Relaxed structures: Pb2HfTiO6

In Pb2HfTiO6, every Ti atom was replaced by Zr, Nb or Sn. Each began in the structure of Pb2HfTiO6, and the atoms and the lattice relaxed within its symmetry.

Pb2HfZrO6 (P4/mmm), unstable to distortion according to a learned potential, relaxed in r2SCAN (VASP):
{"group": "P4/mmm", "cell": {"a": 4.14, "c": 8.282}, "sites": [["Hf", "1d", 0.5, 0.5, 0.5], ["O", "2e", 0, 0.5, 0.5], ["O", "2f", 0, 0.5, 0], ["O", "2h", 0.5, 0.5, 0.2521], ["Pb", "2g", 0, 0, 0.2518], ["Zr", "1c", 0.5, 0.5, 0]]}

Pb2HfNbO6 (P4/mmm), unstable to distortion according to a learned potential, relaxed in r2SCAN (VASP):
{"group": "P4/mmm", "cell": {"a": 4.086, "c": 8.197}, "sites": [["Hf", "1d", 0.5, 0.5, 0.5], ["Nb", "1c", 0.5, 0.5, 0], ["O", "2e", 0, 0.5, 0.5], ["O", "2f", 0, 0.5, 0], ["O", "2h", 0.5, 0.5, 0.2468], ["Pb", "2g", 0, 0, 0.2519]]}

Pb2HfZrO6 (P4/mmm), held on the lattice of Pb2HfTiO6, relaxed in r2SCAN (VASP):
{"group": "P4/mmm", "cell": {"a": 4.049, "c": 8.017}, "sites": [["Hf", "1d", 0.5, 0.5, 0.5], ["O", "2e", 0, 0.5, 0.5], ["O", "2f", 0, 0.5, 0], ["O", "2h", 0.5, 0.5, 0.2517], ["Pb", "2g", 0, 0, 0.2511], ["Zr", "1c", 0.5, 0.5, 0]]}
